Relaxed structures: Cd2Mg2STe3

In Cd2Mg2STe3, every Mg atom was replaced by Be or Zn. Each began in the structure of Cd2Mg2STe3, and the atoms and the lattice relaxed within its symmetry.

Cd2Mg2STe3 (P3m1), relaxed in HSE06 (our DFT code):
{"group": "P3m1", "cell": {"a": 4.473, "c": 14.638}, "sites": [["Cd", "1a", 0, 0, 0.7724], ["Cd", "1c", "2/3", "1/3", 0.505], ["Mg", "1a", 0, 0, 0.24], ["Mg", "1c", "2/3", "1/3", 0.9819], ["S", "1a", 0, 0, 0.9462], ["Te", "1a", 0, 0, 0.432], ["Te", "1c", "2/3", "1/3", 0.1735], ["Te", "1c", "2/3", "1/3", 0.699]]}

Cd2Mg2STe3 (P3m1), relaxed in LDA+U (Quantum ESPRESSO):
{"group": "P3m1", "cell": {"a": 4.397, "c": 14.36}, "sites": [["Cd", "1a", 0, 0, 0.7728], ["Cd", "1c", "2/3", "1/3", 0.5059], ["Mg", "1a", 0, 0, 0.2402], ["Mg", "1c", "2/3", "1/3", 0.9796], ["S", "1a", 0, 0, 0.9467], ["Te", "1a", 0, 0, 0.4332], ["Te", "1c", "2/3", "1/3", 0.1724], ["Te", "1c", "2/3", "1/3", 0.6993]]}

Cd2Mg2STe3 (P3m1), relaxed in SCAN (VASP):
{"group": "P3m1", "cell": {"a": 4.451, "c": 14.612}, "sites": [["Cd", "1a", 0, 0, 0.7719], ["Cd", "1c", "2/3", "1/3", 0.5055], ["Mg", "1a", 0, 0, 0.2405], ["Mg", "1c", "2/3", "1/3", 0.9816], ["S", "1a", 0, 0, 0.9461], ["Te", "1a", 0, 0, 0.4325], ["Te", "1c", "2/3", "1/3", 0.1734], ["Te", "1c", "2/3", "1/3", 0.6986]]}

Cd2Mg2STe3 (P3m1), relaxed in AM05 (SIESTA):
{"group": "P3m1", "cell": {"a": 4.462, "c": 14.502}, "sites": [["Cd", "1a", 0, 0, 0.7717], ["Cd", "1c", "2/3", "1/3", 0.5051], ["Mg", "1a", 0, 0, 0.241], ["Mg", "1c", "2/3", "1/3", 0.9795], ["S", "1a", 0, 0, 0.9452], ["Te", "1a", 0, 0, 0.4348], ["Te", "1c", "2/3", "1/3", 0.1734], ["Te", "1c", "2/3", "1/3", 0.6993]]}

Cd2Be2STe3 (P3m1), unstable to distortion according to a learned potential, relaxed in HSE06 (our DFT code):
{"group": "P3m1", "cell": {"a": 4.149, "c": 14.131}, "sites": [["Be", "1a", 0, 0, 0.2296], ["Be", "1c", "2/3", "1/3", 0.0041], ["Cd", "1a", 0, 0, 0.7872], ["Cd", "1c", "2/3", "1/3", 0.4959], ["S", "1a", 0, 0, 0.965], ["Te", "1a", 0, 0, 0.4008], ["Te", "1c", "2/3", "1/3", 0.1756], ["Te", "1c", "2/3", "1/3", 0.6917]]}

Cd2Be2STe3 (P3m1), unstable to distortion according to a learned potential, relaxed in LDA+U (Quantum ESPRESSO):
{"group": "P3m1", "cell": {"a": 4.078, "c": 13.909}, "sites": [["Be", "1a", 0, 0, 0.2291], ["Be", "1c", "2/3", "1/3", 0.002], ["Cd", "1a", 0, 0, 0.7881], ["Cd", "1c", "2/3", "1/3", 0.4969], ["S", "1a", 0, 0, 0.9654], ["Te", "1a", 0, 0, 0.4012], ["Te", "1c", "2/3", "1/3", 0.1752], ["Te", "1c", "2/3", "1/3", 0.692]]}

Cd2Be2STe3 (P3m1), unstable to distortion according to a learned potential, relaxed in SCAN (VASP):
{"group": "P3m1", "cell": {"a": 4.143, "c": 14.114}, "sites": [["Be", "1a", 0, 0, 0.2301], ["Be", "1c", "2/3", "1/3", 0.0033], ["Cd", "1a", 0, 0, 0.7867], ["Cd", "1c", "2/3", "1/3", 0.4963], ["S", "1a", 0, 0, 0.9645], ["Te", "1a", 0, 0, 0.402], ["Te", "1c", "2/3", "1/3", 0.1755], ["Te", "1c", "2/3", "1/3", 0.6916]]}

Cd2Zn2STe3 (P3m1), unstable to distortion according to a learned potential, relaxed in PBEsol (our DFT code):
{"group": "P3m1", "cell": {"a": 4.302, "c": 14.304}, "sites": [["Cd", "1a", 0, 0, 0.7778], ["Cd", "1c", "2/3", "1/3", 0.5015], ["S", "1a", 0, 0, 0.9531], ["Te", "1a", 0, 0, 0.4192], ["Te", "1c", "2/3", "1/3", 0.1756], ["Te", "1c", "2/3", "1/3", 0.6951], ["Zn", "1a", 0, 0, 0.2361], ["Zn", "1c", "2/3", "1/3", 0.9916]]}

Cd2Zn2STe3 (P3m1), unstable to distortion according to a learned potential, relaxed in r2SCAN (our DFT code):
{"group": "P3m1", "cell": {"a": 4.342, "c": 14.438}, "sites": [["Cd", "1a", 0, 0, 0.7775], ["Cd", "1c", "2/3", "1/3", 0.5011], ["S", "1a", 0, 0, 0.9529], ["Te", "1a", 0, 0, 0.4189], ["Te", "1c", "2/3", "1/3", 0.1757], ["Te", "1c", "2/3", "1/3", 0.695], ["Zn", "1a", 0, 0, 0.2362], ["Zn", "1c", "2/3", "1/3", 0.9927]]}

Cd2Zn2STe3 (P3m1), unstable to distortion according to a learned potential, relaxed in LDA+U (Quantum ESPRESSO):
{"group": "P3m1", "cell": {"a": 4.26, "c": 14.187}, "sites": [["Cd", "1a", 0, 0, 0.7781], ["Cd", "1c", "2/3", "1/3", 0.5019], ["S", "1a", 0, 0, 0.9531], ["Te", "1a", 0, 0, 0.4195], ["Te", "1c", "2/3", "1/3", 0.1752], ["Te", "1c", "2/3", "1/3", 0.6951], ["Zn", "1a", 0, 0, 0.2361], ["Zn", "1c", "2/3", "1/3", 0.991]]}

Cd2Zn2STe3 (P3m1), unstable to distortion according to a learned potential, relaxed in SCAN (VASP):
{"group": "P3m1", "cell": {"a": 4.323, "c": 14.393}, "sites": [["Cd", "1a", 0, 0, 0.777], ["Cd", "1c", "2/3", "1/3", 0.501], ["S", "1a", 0, 0, 0.9529], ["Te", "1a", 0, 0, 0.4188], ["Te", "1c", "2/3", "1/3", 0.1761], ["Te", "1c", "2/3", "1/3", 0.6946], ["Zn", "1a", 0, 0, 0.2364], ["Zn", "1c", "2/3", "1/3", 0.9933]]}

Cd2Zn2STe3 (P3m1), unstable to distortion according to a learned potential, relaxed in AM05 (SIESTA):
{"group": "P3m1", "cell": {"a": 4.304, "c": 14.263}, "sites": [["Cd", "1a", 0, 0, 0.7787], ["Cd", "1c", "2/3", "1/3", 0.5013], ["S", "1a", 0, 0, 0.9544], ["Te", "1a", 0, 0, 0.4191], ["Te", "1c", "2/3", "1/3", 0.1753], ["Te", "1c", "2/3", "1/3", 0.696], ["Zn", "1a", 0, 0, 0.2353], ["Zn", "1c", "2/3", "1/3", 0.99]]}
